Cs2PbSnICl5 (Pmmm)

Cs2PbSnICl5 was built from Cs2PbSnBr6 (P4/mmm; itself made from CsPbBr3 by substitution) by replacing Br by Cl, then replacing 16.7% of the Cl by I in an ordered pattern.

How was it computed?
We optimised the atoms and lattice with plane-wave PBE in GPAW, keeping the symmetry. We then ran the hybrid HSEsol (VASP) on the result. For comparison we relaxed it with the machine-learned potential PET-OMat-S.

Computing times, on virtual CPUs of a shared server
Method | k-points | One run
PBE (GPAW) | 4×4×2 | 2.9 min on 2 CPUs
TPSS (VASP) | 4×4×2 | not given
HSEsol (VASP) | 2×2×1 | not given
PET-OMat-S | n/a | under 1 s on 1 CPU
One run is the wall time to compute the 10-atom cell from scratch, at fixed geometry with those k-points, plus any analysis of its bands, orbitals and charges, which differs between methods.

A machine-learned potential finds that this structure, once disturbed, distorts and gains at least 30 meV per atom. Spin-orbit coupling is left out of the properties listed below, though the crystal holds I and Pb. The formation energy's elemental references include the I2 molecule.

Where are the atoms?
The crystal is orthorhombic (Pmmm). Its primitive cell in fractional coordinates:
a, b, c = 5.661, 6.153, 11.326 Å; α, β, γ = 90°, 90°, 90°
I 0.5 0 0
Cl 0 0.5 0
Cl 0.5 0.5 0.7438
Cl 0.5 0 0.5
Cl 0 0.5 0.5
Cl 0.5 0.5 0.2562
Sn 0.5 0.5 0.5
Cs 0 0 0.7299
Cs 0 0 0.2701
Pb 0.5 0.5 0

What is known of its stability?
At 0 K, PET-OMat-S finds it unstable, with imaginary vibration at the zone centre (down to 122i cm⁻¹).

What does the calculation predict?
Property | Method and value
Band gap (eV) | PBE gives 1.18, HSEsol gives 1.85
Formation energy (eV/atom) | PBE gives −1.432, PET-OMat-S gives −1.541
Volume per atom (Å³) | PBE gives 39.45, PET-OMat-S gives 39.54
Harmonic-mean electron mass (m_e) | PBE gives 0.254
Harmonic-mean hole mass (m_e) | PBE gives 0.15

In PBE the gap is direct; the conduction edge is mainly Sn p.